Relaxed structures: Al4NP2As

One point defect at a time was put into Al4NP2As: P vacancy (site 2 of 2); N-on-As antisite. The perfect cell has 32 atoms. Its lattice was held, and the atoms relaxed.

Al4NP2As (Cm), relaxed in PBEsol (VASP):
{"group": "Cm", "cell": {"a": 12.269, "b": 3.709, "c": 6.418, "beta": 101.06}, "sites": [["Al", "2a", 0.0136, 0.5, 0.5024], ["Al", "2a", 0.2533, 0.5, 0.1985], ["Al", "2a", 0.2637, 0, 0.8007], ["Al", "2a", 0.4698, 0.5, 0.9914], ["As", "2a", 0.3121, 0, 0.4388], ["N", "2a", 0.3109, 0.5, 0.9381], ["P", "2a", 0.057, 0.5, 0.1681], ["P", "2a", 0.0695, 0, 0.7122]]}

A neutral P vacancy (site 2 of 2) in Al4NP2As (Cm), 32-atom cell, spin-polarized, relaxed in PBEsol (VASP):
31
Lattice="4.9604 -1.8545 6.2539 6.1341 5.5635 -0.0564 -1.1737 7.418 6.3103" pbc="T T T"
Al 2.653 1.859 1.229
P 4.954 5.566 1.816
Al 5.389 3.683 3.145
Al 5.373 7.452 3.162
As 1.646 1.876 3.545
As 7.809 3.706 3.454
As 1.607 5.586 3.483
Al 2.053 3.752 5.047
Al 8.229 5.565 4.974
P 4.484 -0.037 5.077
Al 2.081 7.393 5.052
P 4.436 3.762 5.304
P 4.439 7.371 5.323
Al 5.318 1.817 6.275
Al 5.304 9.305 6.306
Al -0.838 7.423 6.368
Al 5.347 5.559 6.499
N 7.213 1.845 6.607
N 7.244 5.553 6.644
N 7.195 9.264 6.643
N 1.06 7.445 6.697
Al 7.64 3.692 7.476
Al 1.509 5.573 7.508
Al 7.638 7.421 7.482
P 3.791 1.935 8.104
P 3.769 9.191 8.121
Al 4.198 4.02 9.198
Al 4.212 7.103 9.202
As 6.588 7.379 9.756
Al 7.047 9.254 11.266
P 9.442 9.299 11.338

A neutral N-on-As antisite in Al4NP2As (Cm), 32-atom cell, relaxed in PBEsol (VASP):
32
Lattice="4.9604 -1.8545 6.2539 6.1341 5.5635 -0.0564 -1.1737 7.418 6.3103" pbc="T T T"
Al 2.711 1.949 1.219
P 5.018 5.501 1.832
Al 5.386 7.416 3.08
Al 5.797 3.717 3.154
As 1.652 1.821 3.538
N 7.729 3.703 3.532
As 1.653 5.575 3.53
Al 8.119 5.282 4.725
Al 2.089 3.73 5.087
P 4.509 3.7 5.117
Al 2.087 7.419 5.12
P 4.371 -0.036 5.152
P 4.474 7.41 5.221
Al 5.287 1.842 6.257
Al 5.295 5.507 6.31
Al 5.283 9.307 6.301
Al -0.813 7.456 6.369
N 7.207 1.919 6.49
N 7.213 5.422 6.514
N 7.172 9.306 6.692
N 1.063 7.484 6.774
Al 7.614 7.362 7.427
Al 7.664 3.66 7.464
Al 1.348 5.542 7.934
P 3.762 1.851 8.06
P 3.691 5.557 8.111
P 3.845 9.344 8.151
Al 4.209 3.703 9.409
Al 4.227 7.416 9.392
As 6.632 7.446 9.764
Al 6.959 9.537 11.021
P 9.347 9.329 11.432
